Relaxed structures: Mn2CoZn

The outermost plane of Zn on both faces of a (110) film of Mn2CoZn was replaced by Mg, Ge or Hg. The film has 16 atoms in its cell. They relaxed, at the in-plane lattice that an earlier step gave it.

A (110) film of Mn2CoZn, about 8 Å thick, spin-polarized, relaxed in PBEsol (doubtful):
16
Lattice="5.6825 0 0 0 4.0181 0 0 0 19.0272" pbc="T T F"
Zn 1.289 0 5.87
Mn 4.296 0 6.296
Co 0.078 2.009 6.695
Mn 2.502 2.009 6.77
Mn 0.276 0 8.19
Co 2.833 0 8.199
Zn 4.313 2.009 8.57
Mn 1.46 2.009 8.883
Mn 4.301 0 10.144
Zn 1.472 0 10.457
Mn 3.117 2.009 10.837
Co 5.674 2.009 10.828
Co 2.919 0 12.332
Mn 5.344 0 12.257
Mn 1.455 2.009 12.731
Zn 4.13 2.009 13.158

A (110) film of Mn2CoZn, about 8 Å thick, with Mg for the outermost Zn, spin-polarized, relaxed in PBEsol:
16
Lattice="5.6825 0 0 0 4.0181 0 0 0 20.2911" pbc="T T F"
Mg 1.256 0 5.977
Mn 4.25 0 6.95
Co 0.087 2.009 7.263
Mn 2.515 2.009 7.348
Mn 0.394 0 8.583
Co 2.73 0 8.865
Zn 4.31 2.009 9.163
Mn 1.506 2.009 9.594
Mn 4.347 0 10.697
Zn 1.469 0 11.128
Co 5.571 2.009 11.427
Mn 3.236 2.009 11.708
Mn 5.356 0 12.943
Co 2.928 0 13.028
Mn 1.408 2.009 13.341
Mg 4.098 2.009 14.314

A (110) film of Mn2CoZn, about 8 Å thick, with Ge for the outermost Zn, spin-polarized, relaxed in PBEsol (doubtful):
16
Lattice="5.6825 0 0 0 4.0181 0 0 0 20.2911" pbc="T T F"
Ge 1.337 0 6.824
Mn 2.707 2.009 7.126
Mn 4.427 0 7.173
Co 0.132 2.009 7.31
Co 2.769 0 8.961
Mn 0.049 0 9.081
Zn 4.236 2.009 9.137
Mn 1.391 2.009 9.366
Mn 4.232 0 10.925
Zn 1.394 0 11.154
Mn 2.89 2.009 11.21
Co 5.61 2.009 11.33
Co 2.973 0 12.981
Mn 1.586 2.009 13.118
Mn 5.548 0 13.166
Ge 4.179 2.009 13.467

A (110) film of Mn2CoZn, about 8 Å thick, with Hg for the outermost Zn, spin-polarized, relaxed in PBEsol (doubtful):
16
Lattice="5.6825 0 0 0 4.0181 0 0 0 20.2911" pbc="T T F"
Hg 1.329 0 6.112
Mn 4.261 0 6.932
Co 0.033 2.009 7.318
Mn 2.501 2.009 7.409
Mn 0.303 0 8.778
Co 2.842 0 8.873
Zn 4.314 2.009 9.211
Mn 1.463 2.009 9.506
Mn 4.304 0 10.785
Zn 1.473 0 11.08
Co 0.001 2.009 11.418
Mn 3.145 2.009 11.513
Mn 5.342 0 12.882
Co 2.874 0 12.973
Mn 1.42 2.009 13.359
Hg 4.17 2.009 14.179
